Relaxed structures: MgPt2Ga

One point defect at a time was put into MgPt2Ga: Pt vacancy; Mg-on-Pt antisite. The perfect cell has 32 atoms. Its lattice was held, and the atoms relaxed.

A neutral Pt vacancy in MgPt2Ga (P4/mmm), 32-atom cell, relaxed in r2SCAN:
{"group": "Immm", "cell": {"a": 8.12, "b": 8.12, "c": 14.489}, "sites": [["Ga", "8l", 0, 0.2508, 0.3762], ["Ga", "8l", 0, 0.2539, 0.125], ["Mg", "8m", 0.2409, 0, 0.1189], ["Mg", "8m", 0.2486, 0, 0.3734], ["Pt", "2b", 0, 0.5, 0.5], ["Pt", "2c", 0, 0, 0.5], ["Pt", "2d", 0, 0.5, 0], ["Pt", "4i", 0, 0, 0.246], ["Pt", "4j", 0, 0.5, 0.2535], ["Pt", "8k", 0.25, 0.25, 0.25], ["Pt", "8n", 0.2463, 0.2529, 0]]}

A neutral Pt vacancy in MgPt2Ga (P4/mmm), 32-atom cell, relaxed in PBEsol:
{"group": "Immm", "cell": {"a": 8.08, "b": 8.08, "c": 14.491}, "sites": [["Ga", "8l", 0, 0.251, 0.3761], ["Ga", "8l", 0, 0.254, 0.125], ["Mg", "8m", 0.24, 0, 0.1188], ["Mg", "8m", 0.2489, 0, 0.3734], ["Pt", "2b", 0, 0.5, 0.5], ["Pt", "2c", 0, 0, 0.5], ["Pt", "2d", 0, 0.5, 0], ["Pt", "4i", 0, 0, 0.2469], ["Pt", "4j", 0, 0.5, 0.2538], ["Pt", "8k", 0.25, 0.25, 0.25], ["Pt", "8n", 0.247, 0.2535, 0]]}

A neutral Mg-on-Pt antisite in MgPt2Ga (P4/mmm), 32-atom cell, relaxed in r2SCAN:
{"group": "Immm", "cell": {"a": 8.12, "b": 8.12, "c": 14.489}, "sites": [["Ga", "8l", 0, 0.2443, 0.3716], ["Ga", "8l", 0, 0.2545, 0.1232], ["Mg", "2b", 0, 0.5, 0.5], ["Mg", "8m", 0.2409, 0, 0.1286], ["Mg", "8m", 0.2469, 0.5, 0.1239], ["Pt", "2a", 0, 0, 0], ["Pt", "2c", 0, 0, 0.5], ["Pt", "2d", 0, 0.5, 0], ["Pt", "4i", 0, 0, 0.2532], ["Pt", "4j", 0, 0.5, 0.2549], ["Pt", "8k", 0.25, 0.25, 0.25], ["Pt", "8n", 0.2433, 0.2562, 0.5]]}

A neutral Mg-on-Pt antisite in MgPt2Ga (P4/mmm), 32-atom cell, relaxed in PBEsol:
{"group": "Immm", "cell": {"a": 8.08, "b": 8.08, "c": 14.491}, "sites": [["Ga", "8l", 0, 0.2459, 0.3766], ["Ga", "8l", 0, 0.2558, 0.1283], ["Mg", "2a", 0, 0, 0], ["Mg", "8m", 0.2417, 0.5, 0.3716], ["Mg", "8m", 0.2471, 0, 0.3759], ["Pt", "2b", 0, 0.5, 0.5], ["Pt", "2c", 0, 0, 0.5], ["Pt", "2d", 0, 0.5, 0], ["Pt", "4i", 0, 0, 0.2459], ["Pt", "4j", 0, 0.5, 0.2473], ["Pt", "8k", 0.25, 0.25, 0.25], ["Pt", "8n", 0.2443, 0.2446, 0]]}
